Relaxed structures: W5Si3

Hydrostatic pressure was applied to W5Si3. The atoms and the lattice relaxed at each pressure.

W5Si3 (I4/mcm), relaxed in HSEsol:
{"group": "I4/mcm", "cell": {"a": 9.558, "c": 4.899}, "sites": [["Si", "4a", 0, 0, 0.25], ["Si", "8h", 0.1678, 0.3322, 0.5], ["W", "4b", 0, 0.5, 0.25], ["W", "16k", 0.0758, 0.2239, 0]]}

W5Si3 (I4/mcm), at 3 GPa, relaxed in r2SCAN:
{"group": "I4/mcm", "cell": {"a": 9.593, "c": 4.915}, "sites": [["Si", "4a", 0, 0, 0.25], ["Si", "8h", 0.1678, 0.3322, 0.5], ["W", "4b", 0, 0.5, 0.25], ["W", "16k", 0.0758, 0.2235, 0]]}

W5Si3 (I4/mcm), at 3 GPa, relaxed in PBEsol:
{"group": "I4/mcm", "cell": {"a": 9.572, "c": 4.903}, "sites": [["Si", "4a", 0, 0, 0.25], ["Si", "8h", 0.1681, 0.3319, 0.5], ["W", "4b", 0, 0.5, 0.25], ["W", "16k", 0.0755, 0.224, 0]]}

W5Si3 (I4/mcm), at 3 GPa, relaxed in HSE06:
{"group": "I4/mcm", "cell": {"a": 9.573, "c": 4.91}, "sites": [["Si", "4a", 0, 0, 0.25], ["Si", "8h", 0.1678, 0.3322, 0.5], ["W", "4b", 0, 0.5, 0.25], ["W", "16k", 0.0759, 0.2238, 0]]}

W5Si3 (I4/mcm), at 6 GPa, relaxed in r2SCAN:
{"group": "I4/mcm", "cell": {"a": 9.564, "c": 4.896}, "sites": [["Si", "4a", 0, 0, 0.25], ["Si", "8h", 0.1678, 0.3322, 0.5], ["W", "4b", 0, 0.5, 0.25], ["W", "16k", 0.0759, 0.2234, 0]]}

W5Si3 (I4/mcm), at 6 GPa, relaxed in PBEsol:
{"group": "I4/mcm", "cell": {"a": 9.543, "c": 4.884}, "sites": [["Si", "4a", 0, 0, 0.25], ["Si", "8h", 0.1682, 0.3318, 0.5], ["W", "4b", 0, 0.5, 0.25], ["W", "16k", 0.0756, 0.2239, 0]]}

W5Si3 (I4/mcm), at 6 GPa, relaxed in HSE06:
{"group": "I4/mcm", "cell": {"a": 9.545, "c": 4.891}, "sites": [["Si", "4a", 0, 0, 0.25], ["Si", "8h", 0.1678, 0.3322, 0.5], ["W", "4b", 0, 0.5, 0.25], ["W", "16k", 0.076, 0.2237, 0]]}

W5Si3 (I4/mcm), at 12 GPa, relaxed in r2SCAN:
{"group": "I4/mcm", "cell": {"a": 9.51, "c": 4.862}, "sites": [["Si", "4a", 0, 0, 0.25], ["Si", "8h", 0.1679, 0.3321, 0.5], ["W", "4b", 0, 0.5, 0.25], ["W", "16k", 0.076, 0.2233, 0]]}

W5Si3 (I4/mcm), at 12 GPa, relaxed in PBEsol:
{"group": "I4/mcm", "cell": {"a": 9.488, "c": 4.849}, "sites": [["Si", "4a", 0, 0, 0.25], ["Si", "8h", 0.1682, 0.3318, 0.5], ["W", "4b", 0, 0.5, 0.25], ["W", "16k", 0.0757, 0.2237, 0]]}

W5Si3 (I4/mcm), at 12 GPa, relaxed in HSE06:
{"group": "I4/mcm", "cell": {"a": 9.492, "c": 4.858}, "sites": [["Si", "4a", 0, 0, 0.25], ["Si", "8h", 0.1678, 0.3322, 0.5], ["W", "4b", 0, 0.5, 0.25], ["W", "16k", 0.076, 0.2235, 0]]}

W5Si3 (I4/mcm), at 12 GPa, relaxed in HSEsol:
{"group": "I4/mcm", "cell": {"a": 9.451, "c": 4.832}, "sites": [["Si", "4a", 0, 0, 0.25], ["Si", "8h", 0.1679, 0.3321, 0.5], ["W", "4b", 0, 0.5, 0.25], ["W", "16k", 0.076, 0.2236, 0]]}
